Orthorhombic La6Tl3In from first principles

La6Tl3In was built from La3In2 (Immm) by replacing 75% of the In by Tl in an ordered pattern.

Structure relaxed by r2SCAN in a DFT program. Relaxed separately: PBEsol and the machine-learned potential PET-OMAD-S.

Computing times, on virtual CPUs of a shared AMD EPYC server
Method | k-points | One run
r2SCAN | 6×4×4 | 3.1 min on 1 CPU
PBEsol | 6×4×4 | 1.9 min on 1 CPU
r2SCAN (second run) | 6×4×4 | 2.1 min on 1 CPU
PET-OMAD-S | n/a | under 1 s on 1 CPU
One run is the wall time to compute the 10-atom cell from scratch, at fixed geometry with those k-points, plus any analysis of its bands, orbitals and charges, which differs between methods.

The density of states is a broadened average over interpolated bands, and can be 20% or more from the value at the Fermi level itself.

Orthorhombic, Pmm2 (No. 25), with a = 5.213 Å, b = 8.549 Å, c = 7.399 Å
Tl 1b (0, 1/2, 0.210), 1c (1/2, 0, 0.709), 1b (0, 1/2, 0.788)
In 1c (1/2, 0, 0.293)
La 1a (0, 0, 0.004), 1d (1/2, 1/2, 0.497), 2h (1/2, 0.312, 0.999), 2g (0, 0.187, 0.500)

At 0 K, r2SCAN finds a vibration that is very soft or unstable, though PBEsol finds no imaginary vibration at the zone centre.

Property | r2SCAN | PBEsol | PET-OMAD-S
Formation energy (eV/atom) | −0.477 | −0.385 | −0.439
Volume per atom (Å³) | 32.97 | 31.08 | 30.84
Bulk modulus (GPa) | n/a | 45 | n/a
Density of states within 0.4 eV of E_F (states/eV per atom) | 0.93 | 1.04 | n/a

It has no band gap in r2SCAN, and the states at the Fermi level are mainly La d.